Relaxed structures: NbTe2

Biaxial strain was applied to NbTe2 in the (100) plane. Positive strain is tensile. The atoms and the rest of the lattice relaxed, so that the only stress is the imposed one.

NbTe2 (C2/m), -0.5% biaxial strain in the (100) plane, relaxed in r2SCAN (VASP) (doubtful):
{"group": "C2/m", "cell": {"a": 15.107, "b": 3.675, "c": 9.558, "beta": 111.43}, "sites": [["Nb", "2a", 0, 0, 0], ["Nb", "4i", 0.1383, 0.5, 0.289], ["Te", "4i", 0.0072, 0, 0.3057], ["Te", "4i", 0.1459, 0.5, 0.0137], ["Te", "4i", 0.2066, 0.5, 0.6182]]}

NbTe2 (C2/m), -0.5% biaxial strain in the (100) plane, relaxed in PBEsol (GPAW):
{"group": "C2/m", "cell": {"a": 14.494, "b": 3.576, "c": 9.193, "beta": 109.6}, "sites": [["Nb", "2a", 0, 0, 0], ["Nb", "4i", 0.1369, 0.5, 0.2877], ["Te", "4i", 0.0008, 0, 0.311], ["Te", "4i", 0.1507, 0.5, 0.0064], ["Te", "4i", 0.2032, 0.5, 0.6198]]}

NbTe2 (C2/m), -1% biaxial strain in the (100) plane, relaxed in r2SCAN (VASP) (doubtful):
{"group": "C2/m", "cell": {"a": 15.161, "b": 3.657, "c": 9.51, "beta": 111.16}, "sites": [["Nb", "2a", 0, 0, 0], ["Nb", "4i", 0.1384, 0.5, 0.289], ["Te", "4i", 0.0077, 0, 0.3072], ["Te", "4i", 0.1454, 0.5, 0.0119], ["Te", "4i", 0.2069, 0.5, 0.6193]]}

NbTe2 (C2/m), -1% biaxial strain in the (100) plane, relaxed in PBEsol (GPAW):
{"group": "C2/m", "cell": {"a": 14.541, "b": 3.558, "c": 9.146, "beta": 109.3}, "sites": [["Nb", "2a", 0, 0, 0], ["Nb", "4i", 0.137, 0.5, 0.2877], ["Te", "4i", 0.0012, 0, 0.3122], ["Te", "4i", 0.1503, 0.5, 0.0047], ["Te", "4i", 0.2035, 0.5, 0.6207]]}

NbTe2 (C2/m), -1.5% biaxial strain in the (100) plane, relaxed in r2SCAN (VASP):
{"group": "C2/m", "cell": {"a": 15.217, "b": 3.638, "c": 9.462, "beta": 110.9}, "sites": [["Nb", "2a", 0, 0, 0], ["Nb", "4i", 0.1386, 0.5, 0.2889], ["Te", "4i", 0.0082, 0, 0.3087], ["Te", "4i", 0.1449, 0.5, 0.0101], ["Te", "4i", 0.2073, 0.5, 0.6204]]}

NbTe2 (C2/m), -1.5% biaxial strain in the (100) plane, relaxed in PBEsol (GPAW):
{"group": "C2/m", "cell": {"a": 14.59, "b": 3.54, "c": 9.1, "beta": 109.01}, "sites": [["Nb", "2a", 0, 0, 0], ["Nb", "4i", 0.1371, 0.5, 0.2878], ["Te", "4i", 0.0015, 0, 0.3135], ["Te", "4i", 0.1499, 0.5, 0.003], ["Te", "4i", 0.2038, 0.5, 0.6217]]}

NbTe2 (C2/m), -1.5% biaxial strain in the (100) plane, other dimensions held, relaxed in r2SCAN (VASP):
{"group": "C2/m", "cell": {"a": 15.026, "b": 3.638, "c": 9.463, "beta": 111.42}, "sites": [["Nb", "2a", 0, 0, 0], ["Nb", "4i", 0.1382, 0.5, 0.2889], ["Te", "4i", 0.0063, 0, 0.3076], ["Te", "4i", 0.1469, 0.5, 0.0121], ["Te", "4i", 0.2056, 0.5, 0.6193]]}

NbTe2 (C2/m), -1.5% biaxial strain in the (100) plane, other dimensions held, relaxed in PBEsol (GPAW):
{"group": "C2/m", "cell": {"a": 14.429, "b": 3.54, "c": 9.101, "beta": 109.62}, "sites": [["Nb", "2a", 0, 0, 0], ["Nb", "4i", 0.1369, 0.5, 0.2877], ["Te", "4i", 0.0003, 0, 0.3129], ["Te", "4i", 0.1515, 0.5, 0.0046], ["Te", "4i", 0.2023, 0.5, 0.6211]]}
